Relaxed structures: In2Ga3Al2As7

In In2Ga3Al2As7, one Ga atom in 6 (site 3 of 3) was replaced by Ni or Zn. All runs used one cell of 28 atoms, in which the atoms and the lattice relaxed.

Ni substituting for Ga (site 3 of 3) in In2Ga3Al2As7 (P1), 1 in 6, spin-polarized, relaxed in PBEsol (GPAW):
28
Lattice="-6.7863 2.0345 -0.0256 0.0139 8.1842 -0.0008 1.1817 -4.0887 -12.0525" pbc="T T T"
Al 1.13 0 -11.955
Al 1.135 4.101 -11.917
As -1.278 0.001 -11.462
As -1.268 4.1 -11.389
Al -1.933 -2.011 -10.189
Al -1.915 2.021 -10.193
As -4.369 2.04 -9.873
As -4.374 6.148 -9.842
Ga -5.017 0.015 -8.579
Ga -4.995 4.082 -8.599
As -0.642 1.949 -8.059
As -0.676 -1.931 -8.039
Ni -1.255 0.008 -7.005
Ga -1.211 4.092 -6.984
As -3.518 -0.016 -6.625
As -3.642 4.083 -6.533
Ga -4.25 1.99 -5.364
Ga -4.265 6.169 -5.353
As 0.068 -0.026 -5.169
As 0.101 4.093 -4.912
In -0.568 1.973 -3.563
In -0.588 6.19 -3.545
As -3.152 2.011 -3.168
As -3.155 6.153 -3.158
In -3.734 4.078 -1.702
In -3.736 8.18 -1.636
As -6.296 4.063 -1.18
As -6.302 8.191 -1.166

Zn substituting for Ga (site 3 of 3) in In2Ga3Al2As7 (P1), 1 in 6, relaxed in PBEsol (GPAW):
28
Lattice="-6.7929 2.0316 0.0182 -0.0024 8.1185 -0.0015 1.2696 -4.0573 -12.306" pbc="T T T"
Al 1.234 0.003 -12.155
Al 1.234 4.057 -12.167
As -1.184 0.004 -11.703
As -1.188 4.056 -11.731
Al -1.811 -2.04 -10.461
Al -1.819 2.041 -10.452
As -4.257 6.097 -10.053
As -4.268 2.028 -10.035
Ga -4.919 4.073 -8.776
Ga -4.925 -0.007 -8.749
As -0.565 -2.001 -8.35
As -0.557 2.006 -8.347
Zn -1.211 0.002 -7.106
Ga -1.188 4.062 -7.132
As -3.605 0.009 -6.664
As -3.631 4.057 -6.652
Ga -4.305 2.011 -5.398
Ga -4.292 6.114 -5.422
As 0.074 0.008 -5.047
As 0.082 4.056 -5.01
In -0.578 2.007 -3.522
In -0.584 6.116 -3.535
As -3.157 2.035 -3.214
As -3.167 6.086 -3.224
In -3.74 4.061 -1.681
In -3.751 8.119 -1.701
As -6.29 4.064 -1.118
As -6.297 8.115 -1.128
